Computed properties of Zr2PdNi (P4/mmm)

Zr2PdNi was derived from Zr2PtCu (P4/mmm; itself made from CuZr by substitution) by replacing Cu by Ni, then replacing Pt by Pd.

We optimised the atoms and lattice with plane-wave PBEsol in VASP, keeping the symmetry. For comparison we relaxed it with the machine-learned potential PET-OMat-S.

Computing times, on virtual CPUs of a shared server
Method | k-points | One run
PBEsol (VASP) | 12×12×6 | 2 min on 1 CPU
r2SCAN (VASP) | 12×12×6 | 4 min on 2 CPUs
PET-OMat-S | n/a | under 1 s on 1 CPU
One run is the wall time to compute the 4-atom cell from scratch, at fixed geometry with those k-points, plus any analysis of its bands, orbitals and charges, which differs between methods.

A machine-learned potential finds that this structure, once disturbed, distorts and gains at least 101 meV per atom. The density of states is a broadened average over interpolated bands, and can be 20% or more from the value at the Fermi level itself. The properties listed below are for a state with no moment on Ni. The Fermi velocity is from interpolated bands, which at times puts it 10 to 20% too low.

Property | PBEsol | PET-OMat-S
Formation energy (eV/atom) | −0.478 | −0.476
Volume per atom (Å³) | 16.97 | 17.57
Bulk modulus (GPa) | 152 | n/a
Density of states at E_F (states/eV per atom) | 1.19 | n/a
Shear modulus (GPa) | 14 | n/a
Highest phonon at Γ (cm⁻¹) | 208 | 185
Mean Fermi velocity (10⁵ m/s) | 3.5 | n/a

It has no band gap in PBEsol, and the states at the Fermi level are mainly Zr d and Ni d. The force field EAM disagrees on the shear modulus, giving 41 GPa.

At 0 K, PBEsol finds no imaginary vibration at the zone centre, though PET-OMat-S finds it unstable against strain.

The crystal is tetragonal, P4/mmm (No. 123), with a = 3.197 Å, c = 6.642 Å. Its sites are Ni 1b (0, 0, 1/2); Zr 2h (1/2, 1/2, 0.263); Pd 1a (0, 0, 0).